Computed properties of TiNb5C3N3 (Cm)

The starting structure is that of NbN (Fm-3m), with 1/2 of the N replaced by C and 1/6 of the Nb replaced by Ti in one ordered arrangement.

Method
We optimised the atoms and lattice with plane-wave PBE, keeping the symmetry. For comparison we relaxed it with the machine-learned potential PET-OMat-S and r2SCAN.

Computing times, on virtual CPUs of a shared Intel Xeon (Granite Rapids) server
Method | k-points | One run
PBE | 11×6×11 | 2.3 min on 4 CPUs
r2SCAN | 11×6×11 | 1.8 min on 4 CPUs
PET-OMat-S | n/a | under 1 s on 1 CPU
One run is the wall time to compute the 12-atom cell from scratch, at fixed geometry with those k-points, plus any analysis of its bands, orbitals and charges, which differs between methods.

The density of states is a broadened average over interpolated bands, and can be 20% or more from the value at the Fermi level itself. The formation energy's elemental references include diamond-cubic C.

Properties
Property | PBE | PET-OMat-S | r2SCAN
Formation energy (eV/atom) | −0.914 | −0.869 | −1.048
Bulk modulus (GPa) | 285 | 276 | n/a
Density of states within 0.4 eV of E_F (states/eV per atom) | 0.39 | n/a | 0.36
Shear modulus (GPa) | 171 | 143 | n/a

Stability
At 0 K, PET-OMat-S finds it unstable, with imaginary vibration in a supercell of 24 atoms (down to 76i cm⁻¹).

Structure
The crystal is monoclinic (Cm). Its primitive cell in POSCAR format:
TiNb5C3N3
1.0
0 3.132 0
-1.4431 0 6.1238
6.8253 -1.566 -0.0069
C N Ti Nb
3 3 1 5
Direct
0.0027 0.0009 0.0054
0.3299 0.1646 0.6599
0.0003 0.4991 0.0006
0.6681 0.332 0.3362
0.3309 0.6642 0.6618
0.6674 0.8428 0.3347
0.1657 0.076 0.3313
0.8355 0.9293 0.671
0.4994 0.2444 0.9989
0.839 0.4068 0.6779
0.1602 0.5861 0.3205
0.5009 0.7539 0.0018